Crystal record: LiPt6Cd (P4/mmm)

LiPt6Cd was derived from LiPt6Zn (P4/mmm; itself made from Pt3Zn by substitution) by replacing Zn by Cd.

How was it computed?
Quantum ESPRESSO relaxed the cell in PBEsol, with GBRV 1.5 ultrasoft PBEsol pseudopotentials, cutoffs of 45 Ry for the orbitals and 360 Ry for the density, and Gaussian smearing of 0.1 eV. A copy was also relaxed with the machine-learned potential PET-OMAD-S and r2SCAN (our DFT code).

Computing times, on virtual CPUs of a shared Intel Xeon (Granite Rapids) server
Method | k-points | One run
PBEsol (Quantum ESPRESSO) | 10×10×5 | 1.7 min on 8 CPUs
r2SCAN (our DFT code) | 10×10×5 | not given
PET-OMAD-S | n/a | under 1 s on 1 CPU
One run is the wall time to compute the 8-atom cell from scratch, at fixed geometry with those k-points, plus any analysis of its bands, orbitals and charges, which differs between methods.

The density of states is a broadened average over interpolated bands, and can be 20% or more from the value at the Fermi level itself. The k-mesh alone can make changes of about 3% in the density of states, so its trend here is hardly resolved.

What does the calculation predict?
Method | Formation energy (eV/atom) | Volume per atom (Å³) | Bulk modulus (GPa) | Density of states at E_F (states/eV per atom)
PBEsol | −0.270 | 14.85 | n/a | 0.71
PET-OMAD-S | −0.275 | 14.89 | 202 | n/a
r2SCAN | −0.337 | 15.16 | n/a | 0.70

It has no band gap in PBEsol, and the states at the Fermi level are mainly Pt d.

What is known of its stability?
At 0 K, PET-OMAD-S finds no imaginary vibration in a supercell of 32 atoms.

Where are the atoms?
Tetragonal, P4/mmm (No. 123), with a = 3.903 Å, c = 7.800 Å
Li 1b (0, 0, 1/2)
Cd 1a (0, 0, 0)
Pt 4i (0, 1/2, 0.262), 1c (1/2, 1/2, 0), 1d (1/2, 1/2, 1/2)